TlCrTaO6 (Ima2)

The starting structure is that of TlTaWO6 (Ima2), with W replaced by Cr.

VASP relaxed the atoms and the lattice in PBE+U, with PBE PAW potentials (O, Cr_pv, Ta_pv, Tl_d), a 520 eV cutoff, Gaussian smearing of 0.05 eV, U = 3.7 eV on Cr d and 4×4×4 k-points along the computed cell's own vectors. r2SCAN was run once at that geometry, with no U, from the same starting spins. Its potential for Cr has the 3p shell in the core. The spins are collinear and spin–orbit coupling is left out, so no moment has an orbital part. An atom's moment is the part within a sphere round it, so the atoms' moments needn't add up to the cell's.

Computing times, on virtual CPUs of a shared server
Method | k-points | Work | Runs | Total CPU time
PBE+U (VASP) | 4×4×4 | 1 cell of 18 atoms, relaxed | 5 | 1.7 h
r2SCAN (VASP) | 4×4×4 | 1 cell of 18 atoms, fixed geometry | 1 | 61 min
A total includes any relaxation, mostly from another method's geometry, and further runs for band edges, spin states, other properties or references, whose cells and meshes can differ.

The atoms moved far, or the cell changed much in shape, as it relaxed. So its bonds may not be those of the starting structure. The PBE+U formation energy is against the pure elements, each relaxed by the same method but with no U on Cr. It includes the fitted corrections of Wang et al. (2021) that the Materials Project uses: −0.687 eV for each O and −1.999 eV for each Cr. In a test on known compounds, such values lay typically 0.05 eV per atom from measured enthalpies, and over 0.18 in one case of ten. It doesn't show whether the crystal is stable against other compounds.

The crystal is orthorhombic (Ima2). Its 18-atom cell in fractional coordinates:
a, b, c = 7.296, 7.296, 7.296 Å; α, β, γ = 120.33°, 102.91°, 105.76°
O 0.5549 0.1801 0.8748
O 0.0615 0.2296 0.3318
O 0.0059 0.2288 0.9332
O 0.6851 0.2484 0.2822
O 0.0059 0.5727 0.2771
O 0.6851 0.9029 0.9367
O 0.3052 0.6801 0.1252
O 0.8978 0.7296 0.6682
O 0.9663 0.7484 0.0633
O 0.2957 0.7288 0.7229
O 0.9663 0.4029 0.7178
O 0.2957 0.0727 0.0668
Cr 0.5224 0.0386 0.9838
Cr 0.0548 0.5386 0.0162
Ta 0.0119 0.5119 0.5
Ta 0.0119 0.0119 0
Tl 0.8046 0.9029 0.4017
Tl 0.5012 0.4029 0.5983

Spin moments in μB, in the same order of atoms:
PBE+U: 0.00 0.00 0.00 0.00 0.00 0.00 0.00 0.00 0.00 0.00 0.00 0.00 0.00 0.00 0.00 0.00 0.00 0.00
r2SCAN: 0.00 0.00 0.00 0.00 0.00 0.00 0.00 0.00 0.00 0.00 0.00 0.00 0.00 0.00 0.00 0.00 0.00 0.00

Net spin moment of the 18-atom cell: PBE+U gives 0.00 μB, r2SCAN gives 0.00 μB
Formation energy: PBE+U gives −2.175 eV/atom
Volume: PBE+U gives 16.15 Å³ per atom

In PBE+U the state given has no atom with a moment of 0.1 μB or more, and a gap at the computed k-points. Its spins started with sizes of 4 μB on Cr. The crystal was first relaxed from a start with parallel spins, and one other pattern of signs was then tried at that geometry. That ended with much the same moments as the first. An order that wasn't tried may lie lower. The relaxation kept the symmetry of the atoms and their starting spins. Any distortions of under 0.02 Å were then averaged out.